Relaxed structures: HfTaN2

Films of HfTaN2 with (11-20) faces were cut to different thicknesses. Each has the bulk's composition, and bare surfaces. The in-plane lattice was held at the bulk's, and all atoms relaxed.

The (11-20) surface of HfTaN2 (P-6m2), 4.5 Å film, relaxed in PBEsol (VASP):
12
Lattice="5.5077 0 0 0 5.2248 0 0 0 16.0165" pbc="T T F"
Hf 2.754 4.105 6.537
Ta 0 1.153 6.643
N 1.341 2.604 6.58
N 4.166 2.604 6.58
Hf 2.754 1.642 8.008
Ta 0 3.611 8.008
N 1.376 5.194 8.008
N 4.132 5.194 8.008
Ta 0 1.153 9.374
N 1.341 2.604 9.437
N 4.166 2.604 9.437
Hf 2.754 4.105 9.479

The (11-20) surface of HfTaN2 (P-6m2), 6.0 Å film, relaxed in PBEsol (VASP):
16
Lattice="5.5077 0 0 0 5.2248 0 0 0 17.5248" pbc="T T F"
Hf 2.754 4.114 6.521
Ta 0 1.128 6.64
N 1.336 2.611 6.585
N 4.171 2.611 6.585
N 1.346 5.216 7.944
N 4.162 5.216 7.944
Hf 2.754 1.674 7.975
Ta 0 3.555 7.996
Ta 0 0.942 9.529
N 1.346 2.604 9.581
N 4.162 2.604 9.581
Hf 2.754 4.286 9.55
Ta 0 3.74 10.885
N 1.336 5.223 10.94
N 4.171 5.223 10.94
Hf 2.754 1.501 11.004

The (11-20) surface of HfTaN2 (P-6m2), 7.5 Å film, relaxed in PBEsol (VASP):
20
Lattice="5.5077 0 0 0 5.2248 0 0 0 19.033" pbc="T T F"
Hf 2.754 4.121 6.501
Ta 0 1.112 6.625
N 1.327 2.618 6.586
N 4.18 2.618 6.586
Hf 2.754 1.689 7.943
Ta 0 3.546 8.016
N 1.343 5.223 7.96
N 4.165 5.223 7.96
Ta 0 0.896 9.517
N 1.334 2.608 9.517
N 4.174 2.608 9.517
Hf 2.754 4.284 9.517
Ta 0 3.546 11.017
Hf 2.754 1.689 11.09
N 1.343 5.223 11.073
N 4.165 5.223 11.073
Ta 0 1.112 12.408
N 1.327 2.618 12.447
N 4.18 2.618 12.447
Hf 2.754 4.121 12.532

The (11-20) surface of HfTaN2 (P-6m2), 9.0 Å film, relaxed in PBEsol (VASP):
24
Lattice="5.5077 0 0 0 5.2248 0 0 0 20.5413" pbc="T T F"
Hf 2.754 4.116 6.492
Ta 0 1.107 6.639
N 1.331 2.613 6.575
N 4.176 2.613 6.575
Hf 2.754 1.697 7.946
Ta 0 3.54 8.009
N 1.345 5.224 7.961
N 4.163 5.224 7.961
Ta 0 0.889 9.527
N 1.336 2.617 9.529
N 4.172 2.617 9.529
Hf 2.754 4.318 9.486
N 1.336 0.004 11.013
N 4.172 0.004 11.013
Ta 0 3.501 11.014
Hf 2.754 1.706 11.055
Ta 0 0.927 12.532
N 1.345 2.611 12.581
N 4.163 2.611 12.581
Hf 2.754 4.309 12.595
Ta 0 3.72 13.903
N 1.331 0.001 13.966
N 4.176 0.001 13.966
Hf 2.754 1.503 14.049
